Relaxed structures: Ir

Superlattices of Ir and Cu were built with (001) interfaces. Each has n planes of Ir and then n of Cu, and n was varied. Each stands free: its atoms and lattice relaxed, so the two kinds of layer share one in-plane lattice. The two pure crystals are given unstrained, in the same structure.

Ir (Fm-3m), relaxed in PBE (VASP):
{"group": "Fm-3m", "cell": {"a": 3.872}, "sites": [["Ir", "4a", 0, 0, 0]]}

CuIr (P4/mmm), 1 + 1 superlattice, relaxed in PBE (VASP):
{"group": "P4/mmm", "cell": {"a": 2.679, "c": 3.745}, "sites": [["Cu", "1a", 0, 0, 0], ["Ir", "1d", 0.5, 0.5, 0.5]]}

CuIr (P4/mmm), 3 + 3 superlattice, relaxed in PBE (VASP):
{"group": "P4/mmm", "cell": {"a": 2.732, "c": 10.724}, "sites": [["Cu", "1d", 0.5, 0.5, 0.5], ["Cu", "2g", 0, 0, 0.3474], ["Ir", "1a", 0, 0, 0], ["Ir", "2h", 0.5, 0.5, 0.1764]]}
